Relaxed structures: Ca2LaCu4Ga2

Films of Ca2LaCu4Ga2 were cut with (001) or (110) faces. Each has the bulk's composition, and bare surfaces. Indices refer to the conventional cell of the ordered crystal (C2/m). The in-plane lattice was held at the bulk's, and all atoms relaxed.

Ca2LaCu4Ga2 (C2/m), relaxed in PBEsol:
{"group": "C2/m", "cell": {"a": 10.318, "b": 4.236, "c": 8.189, "beta": 101.28}, "sites": [["Ca", "4i", 0.1264, 0.5, 0.387], ["Cu", "4i", 0.0811, 0, 0.6372], ["Cu", "4i", 0.2383, 0.5, 0.0864], ["Ga", "4i", 0.1734, 0.5, 0.7788], ["La", "2a", 0, 0, 0]]}

The (001) surface of Ca2LaCu4Ga2 (C2/m), 16.1 Å film, relaxed in r2SCAN:
18
Lattice="5.6477 0.0098 0 -1.6227 3.9521 0 0 0 27.2468" pbc="T T F"
Ca 2.775 1.14 6.35
Cu 3.968 3.938 6.896
Ga -0.082 2.276 7.65
Cu 1.302 0.535 8.927
La 2.552 3.357 9.522
Cu -0.109 2.264 10.218
Ga 1.254 0.515 11.415
Cu 1.169 2.789 12.505
Ca 3.968 1.629 12.671
Ca 1.2 0.493 14.576
Cu 2.376 3.285 14.742
Ga 3.914 1.607 15.832
Cu 3.654 3.809 17.029
La 0.993 2.717 17.725
Cu 3.865 1.587 18.32
Ga 3.627 3.798 19.597
Cu -0.423 2.135 20.351
Ca 2.392 0.982 20.897

The (001) surface of Ca2LaCu4Ga2 (C2/m), 16.1 Å film, relaxed in PBEsol:
18
Lattice="5.5771 0.0001 0 -1.6091 3.9189 0 0 0 27.2468" pbc="T T F"
Ca 2.719 1.116 6.417
Cu 3.876 3.881 6.935
Ga -0.08 2.257 7.689
Cu 1.286 0.528 8.958
La 2.51 3.32 9.565
Cu -0.13 2.237 10.241
Ga 1.228 0.504 11.436
Cu 1.157 2.765 12.518
Ca 3.919 1.609 12.676
Ca 1.18 0.485 14.571
Cu 2.333 3.248 14.729
Ga 3.871 1.589 15.811
Cu 3.62 3.776 17.006
La 0.981 2.692 17.682
Cu 3.814 1.566 18.289
Ga 3.57 3.756 19.558
Cu -0.386 2.131 20.311
Ca 2.38 0.977 20.83

The (110) surface of Ca2LaCu4Ga2 (C2/m), 7.8 Å film, relaxed in r2SCAN:
18
Lattice="8.2441 -0.0086 0 -1.0218 5.5545 0 0 0 19.828" pbc="T T F"
Ca 2.999 0.497 6.483
Ga 6.015 1.048 6.908
Cu 0.22 1.596 7.121
Cu 2.072 3.154 7.643
La 6.932 3.996 7.76
Cu 3.975 4.687 8.183
Cu 7.077 1.009 9.135
Ga 1.281 1.337 9.298
Ca 4.351 1.882 9.507
Ca 1.855 4.249 10.321
Ga 4.925 4.793 10.53
Cu -0.871 5.122 10.693
Cu 2.231 1.443 11.645
La 7.518 2.126 12.068
Cu 4.134 2.977 12.185
Cu 5.986 4.535 12.707
Ga 0.19 5.083 12.92
Ca 4.228 0.079 13.345

The (110) surface of Ca2LaCu4Ga2 (C2/m), 7.8 Å film, relaxed in PBEsol:
18
Lattice="8.1894 0.0004 0 -1.0089 5.4851 0 0 0 19.828" pbc="T T F"
Ca 2.948 0.467 6.52
Ga 5.968 1.051 6.901
Cu 0.211 1.563 7.11
Cu 2.053 3.118 7.662
La 6.932 3.961 7.869
Cu 3.958 4.63 8.19
Cu 7.016 1.018 9.133
Ga 1.271 1.329 9.294
Ca 4.306 1.859 9.491
Ca 1.865 4.203 10.337
Ga 4.9 4.733 10.534
Cu -0.845 5.044 10.695
Cu 2.213 1.431 11.638
La 7.429 2.101 11.959
Cu 4.118 2.944 12.166
Cu 5.961 4.499 12.718
Ga 0.203 5.011 12.927
Ca 4.232 0.11 13.308
